Relaxed structures: W2S3Se

One point defect at a time was put into W2S3Se: S-on-W antisite (next to 4 S and 2 Se); W interstitial. The perfect cell has 48 atoms. Its lattice was held, and the atoms relaxed.

W2S3Se (Pc), relaxed in r2SCAN+D3(BJ):
{"group": "Pc", "cell": {"a": 6.568, "b": 6.399, "c": 5.543, "beta": 106.27}, "sites": [["S", "2a", 0.2389, 0.3765, 0.7461], ["S", "2a", 0.7456, 0.3754, 0.5822], ["S", "2a", 0.7517, 0.1255, 0.0843], ["Se", "2a", 0.2646, 0.1271, 0.2544], ["W", "2a", 0.9929, 0.3776, 0.9956], ["W", "2a", 0.9941, 0.1275, 0.5001]]}

W2S3Se (Pc), relaxed in r2SCAN+D3(BJ)-ATM:
{"group": "Pc", "cell": {"a": 6.638, "b": 6.407, "c": 5.551, "beta": 106.1}, "sites": [["S", "2a", 0.236, 0.3766, 0.7451], ["S", "2a", 0.7484, 0.3753, 0.5831], ["S", "2a", 0.7545, 0.1254, 0.0853], ["Se", "2a", 0.2617, 0.1271, 0.2533], ["W", "2a", 0.9929, 0.3775, 0.9956], ["W", "2a", 0.9942, 0.1274, 0.5001]]}

A neutral S-on-W antisite (next to 4 S and 2 Se) in W2S3Se (Pc), 48-atom cell, relaxed in r2SCAN+D3(BJ):
48
Lattice="5.0594 6.3987 5.2786 -5.0594 6.3987 -5.2786 -3.0157 0 10.6686" pbc="T T T"
S -4.062 5.598 -3.071
Se -1.361 7.297 -1.33
S -4.808 7.196 -0.401
S -1.936 2.434 1.393
Se -2.089 5.588 1.403
S -1.939 8.786 1.401
S 1.029 2.417 2.233
S 1.029 8.79 2.232
S -5.566 5.596 2.256
S 0.953 5.598 2.279
W -0.717 0.823 2.676
W -0.718 7.188 2.735
W -0.715 10.377 2.701
W -0.722 4.012 2.755
Se 3.683 7.184 3.929
Se -2.873 7.214 4.037
S -2.709 10.391 4.039
S -2.718 3.988 4.084
S 0.278 3.989 4.944
S -6.313 7.161 4.919
S 0.243 7.212 4.936
S 0.287 10.403 4.89
W -1.472 11.984 5.336
W -1.473 2.4 5.379
W -1.476 5.584 5.373
W -1.474 8.831 5.38
Se 2.945 5.586 6.618
S -3.475 2.385 6.692
Se -3.626 5.583 6.689
S -3.477 8.832 6.694
S -0.454 2.363 7.549
S -0.503 5.596 7.571
S -0.46 8.836 7.553
W -2.234 0.802 7.998
W -2.212 3.914 8.011
W -2.22 7.278 7.99
W -2.234 10.395 8.021
Se 2.194 7.211 9.271
S -4.208 3.891 9.376
S -4.232 10.416 9.362
S -2.777 5.589 9.901
S -1.21 3.875 10.215
S -1.256 7.317 10.208
S -1.221 10.433 10.209
W -2.97 2.343 10.704
W -2.978 8.882 10.705
W -2.989 11.984 10.668
Se 1.428 5.587 11.926

A neutral S-on-W antisite (next to 4 S and 2 Se) in W2S3Se (Pc), 48-atom cell, relaxed in rVV10:
48
Lattice="5.073 6.496 5.3417 -5.073 6.496 -5.3417 -3.0606 0 10.8312" pbc="T T T"
S -4.061 5.683 -3.099
Se -1.395 7.418 -1.355
S -4.818 7.305 -0.39
W 0.039 9.022 0.041
S -1.964 2.471 1.416
Se -2.124 5.673 1.421
S -1.968 8.922 1.425
S 1.047 2.452 2.268
S -5.588 5.68 2.308
S 0.97 5.683 2.318
S 1.047 8.927 2.269
W -0.727 0.836 2.717
W -0.725 10.536 2.745
W -0.73 4.074 2.799
W -0.725 7.298 2.778
Se 3.666 7.291 3.97
S -2.756 4.049 4.147
Se -2.922 7.324 4.098
S -2.749 10.549 4.101
S 0.285 4.049 5.021
S -6.346 7.266 5.011
S 0.247 7.323 5.014
S 0.294 10.563 4.966
W -1.495 12.165 5.419
W -1.494 2.435 5.461
W -1.496 5.668 5.456
W -1.495 8.968 5.463
Se 2.918 5.671 6.701
S -3.526 2.419 6.793
Se -3.684 5.667 6.792
S -3.528 8.968 6.795
S -0.457 2.394 7.662
S -0.513 5.681 7.689
S -0.464 8.974 7.667
W -2.268 0.812 8.119
W -2.242 3.964 8.136
W -2.252 7.397 8.114
W -2.267 10.555 8.143
Se 2.156 7.322 9.393
S -4.276 3.935 9.513
S -4.295 10.576 9.507
S -2.815 5.679 10.033
S -1.212 3.913 10.369
S -1.266 7.444 10.363
S -1.238 10.594 10.364
W -3.035 12.166 10.832
W -3.011 2.376 10.869
Se 1.375 5.671 12.087

A neutral S-on-W antisite (next to 4 S and 2 Se) in W2S3Se (Pc), 48-atom cell, relaxed in r2SCAN+D3(BJ)-ATM:
48
Lattice="5.1284 6.4075 5.3041 -5.1284 6.4075 -5.3041 -3.0187 0 10.6834" pbc="T T T"
S -4.131 5.606 -3.094
Se -1.36 7.308 -1.331
S -4.879 7.206 -0.422
S -1.936 2.437 1.395
Se -2.096 5.595 1.41
S -1.938 8.798 1.403
S 1.029 2.42 2.236
S -5.637 5.604 2.24
S 1.029 8.801 2.235
S 0.95 5.605 2.282
W -0.718 0.824 2.679
W -0.72 7.198 2.74
W -0.715 10.391 2.705
W -0.724 4.017 2.76
Se -2.876 7.225 4.044
Se 3.752 7.194 3.953
S -2.709 10.405 4.045
S -2.72 3.993 4.091
S -6.383 7.17 4.906
S 0.241 7.221 4.943
S 0.286 10.418 4.896
S 0.276 3.995 4.951
W -1.474 12 5.343
W -1.475 2.403 5.387
W -1.479 5.592 5.381
W -1.476 8.843 5.388
Se 3.013 5.594 6.645
S -3.476 2.388 6.703
Se -3.629 5.591 6.699
S -3.478 8.845 6.704
S -0.455 2.366 7.559
S -0.505 5.605 7.58
S -0.461 8.848 7.563
W -2.236 0.803 8.009
W -2.213 3.919 8.022
W -2.222 7.289 8.001
W -2.235 10.41 8.032
Se 2.26 7.222 9.302
S -4.209 3.894 9.39
S -4.233 10.43 9.376
S -2.775 5.597 9.912
S -1.211 3.878 10.228
S -1.256 7.328 10.22
S -1.223 10.448 10.222
W -2.971 2.346 10.719
W -2.979 8.895 10.72
W -2.992 12.001 10.683
Se 1.494 5.594 11.961

A neutral W interstitial in W2S3Se (Pc), 48-atom cell, relaxed in r2SCAN+D3(BJ):
49
Lattice="5.0594 6.3987 5.2786 -5.0594 6.3987 -5.2786 -3.0157 0 10.6686" pbc="T T T"
S -4.064 5.672 -3.124
Se -1.48 7.228 -1.216
S -4.813 7.203 -0.423
W -0.041 2.434 -0.008
Se -2.082 5.582 1.347
S -1.994 2.433 1.384
S -1.927 8.819 1.398
S 1.015 2.337 2.158
S 1.03 5.592 2.196
S 1.071 8.808 2.217
S -5.554 5.595 2.259
W -0.78 0.816 2.67
W -0.68 3.983 2.698
W -0.682 7.22 2.674
W -0.678 10.391 2.699
Se 3.674 7.203 3.9
S -2.672 3.995 4.027
Se -2.836 7.207 3.994
S -2.674 10.38 4.032
S 0.317 3.982 4.89
S 0.302 7.201 4.878
S 0.31 10.41 4.89
S -6.379 7.207 4.988
W -1.423 5.59 5.321
W -1.429 8.795 5.347
W -1.459 11.985 5.334
W -1.456 2.418 5.362
Se -3.667 5.452 6.534
Se 2.919 5.564 6.614
S -3.446 2.4 6.713
S -3.448 8.847 6.668
W -5.084 7.354 7.092
S -0.452 2.406 7.558
S -0.543 5.616 7.568
S -0.487 8.78 7.566
W -2.202 0.819 8.004
W -2.282 7.226 7.974
W -2.223 3.967 8.08
W -2.223 10.386 8.056
S -4.265 4.008 9.343
Se 2.169 7.216 9.302
S -4.243 10.359 9.349
S -1.224 3.953 10.24
S -1.285 7.187 10.163
S -1.22 10.418 10.227
W -3.038 11.963 10.64
W -2.959 5.528 10.655
W -2.962 8.844 10.696
Se 1.455 5.592 11.943

A neutral W interstitial in W2S3Se (Pc), 48-atom cell, relaxed in rVV10:
49
Lattice="5.073 6.496 5.3417 -5.073 6.496 -5.3417 -3.0606 0 10.8312" pbc="T T T"
S -4.077 5.761 -3.158
Se -1.508 7.336 -1.219
S -4.828 7.312 -0.416
W -0.049 2.475 -0.011
W -0.032 12.142 -0.033
S -2.032 2.475 1.403
Se -2.119 5.67 1.365
S -1.952 8.952 1.419
S 1.014 2.377 2.191
S 1.048 5.675 2.234
S -5.575 5.682 2.309
S 1.093 8.946 2.254
W -0.804 0.831 2.709
W -0.695 4.047 2.74
W -0.686 7.331 2.716
W -0.689 10.547 2.741
Se 3.654 7.314 3.935
S -2.711 4.06 4.091
Se -2.88 7.316 4.056
S -2.711 10.532 4.096
S 0.327 4.038 4.961
S 0.318 7.311 4.951
S 0.319 10.571 4.963
S -6.428 7.316 5.071
W -1.478 2.456 5.443
W -1.431 5.676 5.402
W -1.437 8.926 5.429
W -1.482 12.165 5.414
Se -3.721 5.519 6.627
Se 2.885 5.645 6.694
S -3.497 2.44 6.816
S -3.489 8.991 6.766
W -5.128 7.459 7.211
S -0.453 2.438 7.67
S -0.545 5.698 7.686
S -0.485 8.917 7.684
W -2.237 0.833 8.12
W -2.307 7.337 8.098
W -2.248 4.023 8.21
W -2.25 10.545 8.186
Se 2.125 7.326 9.427
S -4.328 4.074 9.483
S -4.306 10.512 9.49
S -1.3 7.297 10.322
S -1.235 4.006 10.401
S -1.234 10.583 10.385
W -2.994 5.606 10.821
W -2.997 8.985 10.863
Se 1.407 5.673 12.106

A neutral W interstitial in W2S3Se (Pc), 48-atom cell, relaxed in r2SCAN+D3(BJ)-ATM:
49
Lattice="5.1284 6.4075 5.3041 -5.1284 6.4075 -5.3041 -3.0187 0 10.6834" pbc="T T T"
S -4.121 5.676 -3.142
Se -1.495 7.24 -1.226
S -4.878 7.212 -0.437
W -0.031 2.437 -0.005
Se -2.082 5.585 1.349
S -1.982 2.433 1.389
S -1.928 8.834 1.401
S 1.032 2.338 2.161
S -5.626 5.598 2.245
S 1.03 5.603 2.195
S 1.07 8.816 2.216
W -0.768 0.817 2.676
W -0.674 3.987 2.702
W -0.686 7.229 2.676
W -0.675 10.405 2.703
Se 3.751 7.213 3.93
S -2.67 3.996 4.03
Se -2.844 7.216 3.995
S -2.674 10.397 4.036
S 0.316 3.993 4.899
S 0.293 7.21 4.883
S 0.305 10.418 4.9
S -6.435 7.219 4.984
W -1.433 5.598 5.327
W -1.459 12.001 5.343
W -1.454 2.422 5.371
W -1.44 8.805 5.354
Se -3.687 5.462 6.54
Se 2.996 5.575 6.643
S -3.445 2.402 6.725
S -3.467 8.855 6.677
W -5.116 7.365 7.095
S -0.454 2.413 7.571
S -0.553 5.628 7.575
S -0.5 8.788 7.573
W -2.199 0.821 8.02
W -2.298 7.235 7.981
W -2.228 3.975 8.09
W -2.231 10.398 8.066
Se 2.244 7.226 9.332
S -4.267 4.008 9.36
S -4.245 10.38 9.367
S -1.294 7.197 10.169
S -1.223 10.427 10.237
S -1.226 3.965 10.25
W -2.965 5.537 10.666
W -2.969 8.855 10.708
W -3.031 11.982 10.66
Se 1.523 5.604 11.979
